Relaxed structures: TiTaNb

In TiTaNb, every Ti atom was replaced by V, Zr or Hf. Each began in the structure of TiTaNb, and the atoms and the lattice relaxed within its symmetry.

TiTaNb (I4mm), relaxed in LDA (VASP):
{"group": "I4mm", "cell": {"a": 3.247, "c": 9.571}, "sites": [["Nb", "2a", 0, 0, 0.3333], ["Ta", "2a", 0, 0, 0.6717], ["Ti", "2a", 0, 0, 0.0003]]}

TiTaNb (I4mm), relaxed in r2SCAN-L (VASP):
{"group": "I4mm", "cell": {"a": 3.319, "c": 9.698}, "sites": [["Nb", "2a", 0, 0, 0.3324], ["Ta", "2a", 0, 0, 0.6731], ["Ti", "2a", 0, 0, 0.9998]]}

TiTaNb (I4mm), relaxed in HSE06 (our DFT code):
{"group": "I4mm", "cell": {"a": 3.322, "c": 9.634}, "sites": [["Nb", "2a", 0, 0, 0.3298], ["Ta", "2a", 0, 0, 0.6767], ["Ti", "2a", 0, 0, 0.9988]]}

TiTaNb (I4mm), relaxed in AM05 (SIESTA):
{"group": "I4mm", "cell": {"a": 3.277, "c": 9.63}, "sites": [["Nb", "2a", 0, 0, 0.3324], ["Ta", "2a", 0, 0, 0.6727], ["Ti", "2a", 0, 0, 0.0002]]}

VTaNb (I4mm), relaxed in r2SCAN (our DFT code):
{"group": "I4mm", "cell": {"a": 3.19, "c": 9.712}, "sites": [["Nb", "2a", 0, 0, 0.3431], ["Ta", "2a", 0, 0, 0.6613], ["V", "2a", 0, 0, 0.0009]]}

VTaNb (I4mm), relaxed in r2SCAN-L (VASP):
{"group": "I4mm", "cell": {"a": 3.199, "c": 9.738}, "sites": [["Nb", "2a", 0, 0, 0.343], ["Ta", "2a", 0, 0, 0.6616], ["V", "2a", 0, 0, 0.0007]]}

VTaNb (I4mm), relaxed in HSE06 (our DFT code):
{"group": "I4mm", "cell": {"a": 3.178, "c": 9.736}, "sites": [["Nb", "2a", 0, 0, 0.3457], ["Ta", "2a", 0, 0, 0.6593], ["V", "2a", 0, 0, 0.0003]]}

VTaNb (I4mm), relaxed in AM05 (SIESTA):
{"group": "I4mm", "cell": {"a": 3.172, "c": 9.618}, "sites": [["Nb", "2a", 0, 0, 0.3418], ["Ta", "2a", 0, 0, 0.6625], ["V", "2a", 0, 0, 0.001]]}

ZrTaNb (I4mm), relaxed in r2SCAN (our DFT code):
{"group": "I4mm", "cell": {"a": 3.385, "c": 10.338}, "sites": [["Nb", "2a", 0, 0, 0.3205], ["Ta", "2a", 0, 0, 0.6846], ["Zr", "2a", 0, 0, 0.0002]]}

ZrTaNb (I4mm), relaxed in r2SCAN-L (VASP):
{"group": "I4mm", "cell": {"a": 3.391, "c": 10.353}, "sites": [["Nb", "2a", 0, 0, 0.3212], ["Ta", "2a", 0, 0, 0.6839], ["Zr", "2a", 0, 0, 0.0002]]}

ZrTaNb (I4mm), relaxed in HSE06 (our DFT code):
{"group": "I4mm", "cell": {"a": 3.404, "c": 10.24}, "sites": [["Nb", "2a", 0, 0, 0.3187], ["Ta", "2a", 0, 0, 0.6871], ["Zr", "2a", 0, 0, 0.9995]]}

ZrTaNb (I4mm), relaxed in AM05 (SIESTA):
{"group": "I4mm", "cell": {"a": 3.343, "c": 10.242}, "sites": [["Nb", "2a", 0, 0, 0.3227], ["Ta", "2a", 0, 0, 0.682], ["Zr", "2a", 0, 0, 0.0006]]}

HfTaNb (I4mm), relaxed in LDA (VASP):
{"group": "I4mm", "cell": {"a": 3.314, "c": 10.071}, "sites": [["Hf", "2a", 0, 0, 0.0007], ["Nb", "2a", 0, 0, 0.3234], ["Ta", "2a", 0, 0, 0.6812]]}

HfTaNb (I4mm), relaxed in r2SCAN-L (VASP):
{"group": "I4mm", "cell": {"a": 3.388, "c": 10.21}, "sites": [["Hf", "2a", 0, 0, 0.0002], ["Nb", "2a", 0, 0, 0.3219], ["Ta", "2a", 0, 0, 0.6832]]}

HfTaNb (I4mm), relaxed in HSE06 (our DFT code):
{"group": "I4mm", "cell": {"a": 3.408, "c": 10.147}, "sites": [["Hf", "2a", 0, 0, 0.9997], ["Nb", "2a", 0, 0, 0.3185], ["Ta", "2a", 0, 0, 0.687]]}

HfTaNb (I4mm), relaxed in AM05 (SIESTA):
{"group": "I4mm", "cell": {"a": 3.342, "c": 10.118}, "sites": [["Hf", "2a", 0, 0, 0.0005], ["Nb", "2a", 0, 0, 0.3231], ["Ta", "2a", 0, 0, 0.6816]]}

ZrTaNb (I4mm), held on the lattice of TiTaNb, relaxed in PBEsol (our DFT code):
{"group": "I4mm", "cell": {"a": 3.273, "c": 9.624}, "sites": [["Nb", "2a", 0, 0, 0.3273], ["Ta", "2a", 0, 0, 0.6783], ["Zr", "2a", 0, 0, 0.9997]]}

ZrTaNb (I4mm), held on the lattice of TiTaNb, relaxed in r2SCAN (our DFT code):
{"group": "I4mm", "cell": {"a": 3.311, "c": 9.686}, "sites": [["Nb", "2a", 0, 0, 0.3256], ["Ta", "2a", 0, 0, 0.68], ["Zr", "2a", 0, 0, 0.9997]]}

ZrTaNb (I4mm), held on the lattice of TiTaNb, relaxed in r2SCAN-L (VASP):
{"group": "I4mm", "cell": {"a": 3.319, "c": 9.698}, "sites": [["Nb", "2a", 0, 0, 0.3262], ["Ta", "2a", 0, 0, 0.6795], ["Zr", "2a", 0, 0, 0.9996]]}

ZrTaNb (I4mm), held on the lattice of TiTaNb, relaxed in HSE06 (our DFT code):
{"group": "I4mm", "cell": {"a": 3.321, "c": 9.638}, "sites": [["Nb", "2a", 0, 0, 0.3237], ["Ta", "2a", 0, 0, 0.6823], ["Zr", "2a", 0, 0, 0.9993]]}

ZrTaNb (I4mm), held on the lattice of TiTaNb, relaxed in AM05 (SIESTA):
{"group": "I4mm", "cell": {"a": 3.277, "c": 9.631}, "sites": [["Nb", "2a", 0, 0, 0.3272], ["Ta", "2a", 0, 0, 0.6781], ["Zr", "2a", 0, 0, 0.0001]]}
